Relaxed structures: RuIrCo

Superlattices of RuIrCo and PtIrCo were built with (10-10) interfaces. Each has n planes of Ru and then n of Pt, and n was varied. Each stands free: its atoms and lattice relaxed, so the two kinds of layer share one in-plane lattice. The two pure crystals are given unstrained, in the same structure.

RuPtIr2Co2 (Pm), 2 + 2 superlattice, spin-polarized, relaxed in LDA (VASP):
{"group": "Pm", "cell": {"a": 6.318, "b": 2.646, "c": 9.202, "beta": 90.05}, "sites": [["Co", "1a", 0.3304, 0, 0.6676], ["Co", "1a", 0.3354, 0, 0.1654], ["Co", "1b", 0.3311, 0.5, 0.9245], ["Co", "1b", 0.334, 0.5, 0.4089], ["Ir", "1a", 0.0095, 0, 0.0014], ["Ir", "1a", 0.0168, 0, 0.4989], ["Ir", "1b", 0.0067, 0.5, 0.2504], ["Ir", "1b", 0.0184, 0.5, 0.7503], ["Pt", "1a", 0.6519, 0, 0.8375], ["Pt", "1b", 0.6528, 0.5, 0.5785], ["Ru", "1a", 0.6566, 0, 0.3267], ["Ru", "1b", 0.6564, 0.5, 0.0899]]}

PtIrCo (P3m1), spin-polarized, not the ground state, relaxed in LDA (VASP):
{"group": "P3m1", "cell": {"a": 2.671, "c": 6.378}, "sites": [["Co", "1b", "1/3", "2/3", 0.6726], ["Ir", "1a", 0, 0, 0.9809], ["Pt", "1c", "2/3", "1/3", 0.3465]]}
